Relaxed structures: AlB3As4

A uniaxial stress strained AlB3As4 along [1-100]. Positive strain is tensile. Indices refer to the conventional cell of the ordered crystal (R3m). The atoms and the rest of the lattice relaxed, so that the only stress is the imposed one.

AlB3As4 (R3m), relaxed in HSE06 (VASP):
{"group": "R3m", "cell": {"a": 3.511, "c": 35.269}, "sites": [["Al", "3a", 0, 0, 0.2508], ["As", "3a", 0, 0, 0.065], ["As", "3a", 0, 0, 0.3207], ["As", "3a", 0, 0, 0.5531], ["As", "3a", 0, 0, 0.8092], ["B", "3a", 0, 0, 0.0064], ["B", "3a", 0, 0, 0.4944], ["B", "3a", 0, 0, 0.7505]]}

AlB3As4 (R3m), +1% uniaxial strain along [1-100], relaxed in HSE06 (VASP):
{"group": "Cm", "cell": {"a": 6.143, "b": 3.505, "c": 11.915, "beta": 99.78}, "sites": [["Al", "2a", 0.2486, 0.5, 0.2478], ["As", "2a", 0.1794, 0.5, 0.0379], ["As", "2a", 0.191, 0, 0.5723], ["As", "2a", 0.435, 0.5, 0.8049], ["As", "2a", 0.4476, 0, 0.3405], ["B", "2a", 0.0055, 0.5, 0.5168], ["B", "2a", 0.2494, 0, 0.7487], ["B", "2a", 0.4935, 0.5, 0.9811]]}

AlB3As4 (R3m), +1% uniaxial strain along [1-100], relaxed in PBEsol (VASP):
{"group": "Cm", "cell": {"a": 6.134, "b": 3.501, "c": 11.953, "beta": 99.71}, "sites": [["Al", "2a", 0.2485, 0.5, 0.2468], ["As", "2a", 0.1791, 0.5, 0.0372], ["As", "2a", 0.191, 0, 0.5728], ["As", "2a", 0.4349, 0.5, 0.8047], ["As", "2a", 0.4485, 0, 0.3417], ["B", "2a", 0.0055, 0.5, 0.5174], ["B", "2a", 0.2492, 0, 0.7488], ["B", "2a", 0.4932, 0.5, 0.9806]]}

AlB3As4 (R3m), +1% uniaxial strain along [1-100], relaxed in r2SCAN (VASP):
{"group": "Cm", "cell": {"a": 6.168, "b": 3.52, "c": 11.937, "beta": 99.81}, "sites": [["Al", "2a", 0.2488, 0.5, 0.2481], ["As", "2a", 0.1796, 0.5, 0.0387], ["As", "2a", 0.1909, 0, 0.5722], ["As", "2a", 0.435, 0.5, 0.8051], ["As", "2a", 0.4474, 0, 0.3398], ["B", "2a", 0.0054, 0.5, 0.5162], ["B", "2a", 0.2493, 0, 0.7486], ["B", "2a", 0.4936, 0.5, 0.9813]]}

AlB3As4 (R3m), +2% uniaxial strain along [1-100], relaxed in HSE06 (VASP):
{"group": "Cm", "cell": {"a": 6.204, "b": 3.5, "c": 11.901, "beta": 99.79}, "sites": [["Al", "2a", 0.2481, 0.5, 0.2481], ["As", "2a", 0.1795, 0.5, 0.038], ["As", "2a", 0.1911, 0, 0.5722], ["As", "2a", 0.435, 0.5, 0.8049], ["As", "2a", 0.4482, 0, 0.3401], ["B", "2a", 0.0054, 0.5, 0.5167], ["B", "2a", 0.2492, 0, 0.7488], ["B", "2a", 0.4935, 0.5, 0.9813]]}

AlB3As4 (R3m), +2% uniaxial strain along [1-100], relaxed in PBEsol (VASP):
{"group": "Cm", "cell": {"a": 6.195, "b": 3.494, "c": 11.935, "beta": 99.7}, "sites": [["Al", "2a", 0.2481, 0.5, 0.2471], ["As", "2a", 0.1791, 0.5, 0.0373], ["As", "2a", 0.1911, 0, 0.5726], ["As", "2a", 0.4349, 0.5, 0.8047], ["As", "2a", 0.4494, 0, 0.3414], ["B", "2a", 0.0053, 0.5, 0.5173], ["B", "2a", 0.249, 0, 0.7489], ["B", "2a", 0.493, 0.5, 0.9808]]}

AlB3As4 (R3m), +2% uniaxial strain along [1-100], relaxed in r2SCAN (VASP):
{"group": "Cm", "cell": {"a": 6.229, "b": 3.515, "c": 11.923, "beta": 99.82}, "sites": [["Al", "2a", 0.2483, 0.5, 0.2484], ["As", "2a", 0.1795, 0.5, 0.0387], ["As", "2a", 0.191, 0, 0.5721], ["As", "2a", 0.435, 0.5, 0.8051], ["As", "2a", 0.448, 0, 0.3394], ["B", "2a", 0.0054, 0.5, 0.5162], ["B", "2a", 0.2493, 0, 0.7487], ["B", "2a", 0.4936, 0.5, 0.9815]]}

AlB3As4 (R3m), +3% uniaxial strain along [1-100], relaxed in HSE06 (VASP):
{"group": "Cm", "cell": {"a": 6.264, "b": 3.495, "c": 11.887, "beta": 99.81}, "sites": [["Al", "2a", 0.2476, 0.5, 0.2484], ["As", "2a", 0.1795, 0.5, 0.0381], ["As", "2a", 0.1912, 0, 0.5721], ["As", "2a", 0.435, 0.5, 0.8048], ["As", "2a", 0.4487, 0, 0.3398], ["B", "2a", 0.0054, 0.5, 0.5166], ["B", "2a", 0.2492, 0, 0.7488], ["B", "2a", 0.4935, 0.5, 0.9814]]}

AlB3As4 (R3m), +3% uniaxial strain along [1-100], relaxed in PBEsol (VASP):
{"group": "Cm", "cell": {"a": 6.256, "b": 3.488, "c": 11.918, "beta": 99.71}, "sites": [["Al", "2a", 0.2475, 0.5, 0.2473], ["As", "2a", 0.1792, 0.5, 0.0372], ["As", "2a", 0.1912, 0, 0.5726], ["As", "2a", 0.4349, 0.5, 0.8046], ["As", "2a", 0.45, 0, 0.341], ["B", "2a", 0.0053, 0.5, 0.5174], ["B", "2a", 0.2489, 0, 0.749], ["B", "2a", 0.493, 0.5, 0.9809]]}

AlB3As4 (R3m), +3% uniaxial strain along [1-100], relaxed in r2SCAN (VASP):
{"group": "Cm", "cell": {"a": 6.291, "b": 3.511, "c": 11.909, "beta": 99.85}, "sites": [["Al", "2a", 0.2477, 0.5, 0.2487], ["As", "2a", 0.1795, 0.5, 0.0388], ["As", "2a", 0.1911, 0, 0.572], ["As", "2a", 0.4349, 0.5, 0.805], ["As", "2a", 0.4485, 0, 0.3391], ["B", "2a", 0.0055, 0.5, 0.5161], ["B", "2a", 0.2492, 0, 0.7487], ["B", "2a", 0.4936, 0.5, 0.9816]]}

AlB3As4 (R3m), +3% uniaxial strain along [1-100], other dimensions held, relaxed in HSE06 (VASP):
{"group": "Cm", "cell": {"a": 6.264, "b": 3.511, "c": 11.941, "beta": 100.07}, "sites": [["Al", "2a", 0.2471, 0.5, 0.2486], ["As", "2a", 0.1804, 0.5, 0.0381], ["As", "2a", 0.1907, 0, 0.5721], ["As", "2a", 0.4352, 0.5, 0.8049], ["As", "2a", 0.4482, 0, 0.3398], ["B", "2a", 0.005, 0.5, 0.5165], ["B", "2a", 0.2493, 0, 0.7487], ["B", "2a", 0.4942, 0.5, 0.9813]]}

AlB3As4 (R3m), +3% uniaxial strain along [1-100], other dimensions held, relaxed in PBEsol (VASP):
{"group": "Cm", "cell": {"a": 6.256, "b": 3.507, "c": 11.985, "beta": 100.02}, "sites": [["Al", "2a", 0.2469, 0.5, 0.2477], ["As", "2a", 0.1804, 0.5, 0.0374], ["As", "2a", 0.1906, 0, 0.5725], ["As", "2a", 0.4352, 0.5, 0.8047], ["As", "2a", 0.4491, 0, 0.341], ["B", "2a", 0.0046, 0.5, 0.5171], ["B", "2a", 0.2491, 0, 0.7488], ["B", "2a", 0.4941, 0.5, 0.9808]]}

AlB3As4 (R3m), +3% uniaxial strain along [1-100], other dimensions held, relaxed in r2SCAN (VASP):
{"group": "Cm", "cell": {"a": 6.29, "b": 3.526, "c": 11.962, "beta": 100.1}, "sites": [["Al", "2a", 0.2473, 0.5, 0.2489], ["As", "2a", 0.1803, 0.5, 0.0388], ["As", "2a", 0.1906, 0, 0.572], ["As", "2a", 0.4351, 0.5, 0.8051], ["As", "2a", 0.448, 0, 0.3391], ["B", "2a", 0.005, 0.5, 0.516], ["B", "2a", 0.2493, 0, 0.7486], ["B", "2a", 0.4943, 0.5, 0.9815]]}
